Crystal record: AuGeP2 (I-42d)

AuGeP2 was built from CuGeP2 (I-42d) by replacing Cu by Au.

How was it computed?
Structure relaxed by r2SCAN in a DFT program. Relaxed separately: the hybrid HSE06.

Computing times, on virtual CPUs of a shared AMD EPYC server
Method | k-points | One run
r2SCAN | 9×9×9 | 1.7 min on 1 CPU
r2SCAN+SOC | 9×9×9 | 1.7 min on 2 CPUs
HSE06 | 7×7×7 | 60 s on 8 CPUs
One run is the wall time to compute the 8-atom cell from scratch, at fixed geometry with those k-points, plus any analysis of its bands, orbitals and charges, which differs between methods.

The formation energy's elemental references include orthorhombic P. The resistivity is only the part that phonons cause in a perfect, ordered crystal, by the Boltzmann equation with harmonic phonons and no thermal expansion. In tests, half of 74 compounds measured 1.1 to 2 times r2SCAN's value, or 1.2 to 2.1 times PBEsol's, in part from their defects. A quarter measured more, carbides often several times as much, and a few about a third less than was computed. Spin-orbit coupling is left out, and can matter with Au: in tests with Ta, W, Re, Ir and Pt, leaving it out put the resistivity 4 to 36% low. The mean over directions is the inverse of the mean conductivity, and is near a polycrystal's value. HSE06 tends to make a metal's bands too wide and its moments too large, so a GGA is often nearer to measurement.

Where are the atoms?
data_AuGeP2
_symmetry_space_group_name_H-M 'I-42d'
_symmetry_Int_Tables_number 122
_cell_length_a 5.566
_cell_length_b 5.566
_cell_length_c 10.698
_cell_angle_alpha 90
_cell_angle_beta 90
_cell_angle_gamma 90
loop_
_atom_site_label
_atom_site_fract_x
_atom_site_fract_y
_atom_site_fract_z
P1 0.25 0.242 0.375
Au1 0 0 0
Ge1 0 0 0.5

What does the calculation predict?
Property | r2SCAN | HSE06
Formation energy (eV/atom) | −0.005 | 0.045
Volume per atom (Å³) | 20.72 | 20.70
Resistivity from phonons at 300 K (mean over directions), in μΩ cm | 49.9 | n/a

It has no band gap in r2SCAN. It has none in HSE06 either.

What is known of its stability?
At 0 K, r2SCAN finds no imaginary vibration in a supercell of 64 atoms.